Relaxed structures: Lu2Au2In

Films of Lu2Au2In with (100) faces were cut to different thicknesses. Each has the bulk's composition, and bare surfaces. The in-plane lattice was held at the bulk's, and all atoms relaxed.

Lu2Au2In (P4/mbm), relaxed in r2SCAN:
{"group": "P4/mbm", "cell": {"a": 7.758, "c": 3.68}, "sites": [["Au", "4h", 0.1302, 0.3698, 0.5], ["In", "2b", 0, 0, 0.5], ["Lu", "4g", 0.1679, 0.6679, 0]]}

Lu2Au2In (P4/mbm), relaxed in PBEsol:
{"group": "P4/mbm", "cell": {"a": 7.715, "c": 3.636}, "sites": [["Au", "4h", 0.1298, 0.3702, 0.5], ["In", "2b", 0, 0, 0.5], ["Lu", "4g", 0.1681, 0.6681, 0]]}

Lu2Au2In (P4/mbm), relaxed in r2SCAN+SOC:
{"group": "P4/mbm", "cell": {"a": 7.724, "c": 3.684}, "sites": [["Au", "4h", 0.1302, 0.3698, 0.5], ["In", "2b", 0, 0, 0.5], ["Lu", "4g", 0.1678, 0.6678, 0]]}

The (100) surface of Lu2Au2In (P4/mbm), 3.9 Å film, relaxed in r2SCAN:
5
Lattice="7.7643 0 0 0 3.6729 0 0 0 15.5904" pbc="T T F"
Au 3.02 1.836 6.489
Lu 5.319 0 6.992
In 0 1.836 7.795
Lu 2.445 0 8.598
Au 4.744 1.836 9.101

The (100) surface of Lu2Au2In (P4/mbm), 3.9 Å film, relaxed in PBEsol:
5
Lattice="7.7152 0 0 0 3.6357 0 0 0 15.5904" pbc="T T F"
Au 2.934 1.818 6.549
Lu 5.255 0 6.937
In 0 1.818 7.795
Lu 2.46 0 8.653
Au 4.781 1.818 9.041

The (100) surface of Lu2Au2In (P4/mbm), 3.9 Å film, relaxed in r2SCAN+SOC:
5
Lattice="7.7294 0 0 0 3.6782 0 0 0 15.5904" pbc="T T F"
Au 2.986 1.839 6.519
Lu 5.285 0 6.97
In 0 1.839 7.795
Lu 2.445 0 8.62
Au 4.744 1.839 9.071

The (100) surface of Lu2Au2In (P4/mbm), 7.7 Å film, relaxed in r2SCAN:
10
Lattice="7.7643 0 0 0 3.6729 0 0 0 19.4645" pbc="T T F"
Au 2.878 1.836 6.733
Lu 5.278 0 6.79
In 0.058 1.836 7.488
Au 4.834 1.836 8.931
Lu 2.482 0 8.991
Lu 6.364 0 10.473
Au 0.952 1.836 10.534
In 3.94 1.836 11.977
Lu 1.395 0 12.674
Au 6.76 1.836 12.732

The (100) surface of Lu2Au2In (P4/mbm), 7.7 Å film, relaxed in PBEsol:
10
Lattice="7.7152 0 0 0 3.6357 0 0 0 19.4645" pbc="T T F"
Lu 5.233 0 6.774
Au 2.842 1.818 6.773
In 0.046 1.818 7.576
Au 4.814 1.818 8.908
Lu 2.495 0 9.021
Lu 6.353 0 10.443
Au 0.957 1.818 10.557
In 3.903 1.818 11.888
Lu 1.376 0 12.691
Au 6.699 1.818 12.691

The (100) surface of Lu2Au2In (P4/mbm), 7.7 Å film, relaxed in r2SCAN+SOC:
10
Lattice="7.7294 0 0 0 3.6782 0 0 0 19.4645" pbc="T T F"
Lu 5.233 0 6.788
Au 2.862 1.839 6.761
In 0.055 1.839 7.508
Au 4.822 1.839 8.928
Lu 2.487 0 9.003
Lu 6.352 0 10.461
Au 0.957 1.839 10.537
In 3.92 1.839 11.957
Lu 1.368 0 12.676
Au 6.727 1.839 12.703

The (100) surface of Lu2Au2In (P4/mbm), 11.6 Å film, relaxed in r2SCAN:
15
Lattice="7.7643 0 0 0 3.6729 0 0 0 23.3387" pbc="T T F"
Lu 5.379 0 6.715
Au 2.944 1.836 6.784
In 0.174 1.836 7.533
Au 4.947 1.836 8.838
Lu 2.607 0 9.08
Lu 6.479 0 10.416
Au 1.021 1.836 10.62
In 3.882 1.836 11.669
Au 6.743 1.836 12.719
Lu 1.286 0 12.922
Lu 5.157 0 14.259
Au 2.817 1.836 14.501
In 7.59 1.836 15.806
Lu 2.385 0 16.624
Au 4.82 1.836 16.555

The (100) surface of Lu2Au2In (P4/mbm), 11.6 Å film, relaxed in PBEsol:
15
Lattice="7.7152 0 0 0 3.6357 0 0 0 23.3387" pbc="T T F"
Lu 5.301 0 6.724
Au 2.892 1.818 6.818
In 0.143 1.818 7.626
Au 4.9 1.818 8.842
Lu 2.586 0 9.09
Lu 6.438 0 10.407
Au 1.017 1.818 10.638
In 3.858 1.818 11.669
Au 6.698 1.818 12.701
Lu 1.277 0 12.932
Lu 5.129 0 14.249
Au 2.815 1.818 14.496
In 7.573 1.818 15.712
Au 4.823 1.818 16.521
Lu 2.415 0 16.615

The (100) surface of Lu2Au2In (P4/mbm), 11.6 Å film, relaxed in r2SCAN+SOC:
15
Lattice="7.7294 0 0 0 3.6782 0 0 0 23.3387" pbc="T T F"
Lu 5.307 0 6.733
Au 2.915 1.839 6.803
In 0.149 1.839 7.568
Au 4.909 1.839 8.853
Lu 2.574 0 9.078
Lu 6.462 0 10.402
Au 1.021 1.839 10.637
In 3.865 1.839 11.669
Au 6.708 1.839 12.702
Lu 1.268 0 12.937
Lu 5.156 0 14.261
Au 2.82 1.839 14.485
In 7.581 1.839 15.771
Au 4.814 1.839 16.536
Lu 2.422 0 16.606
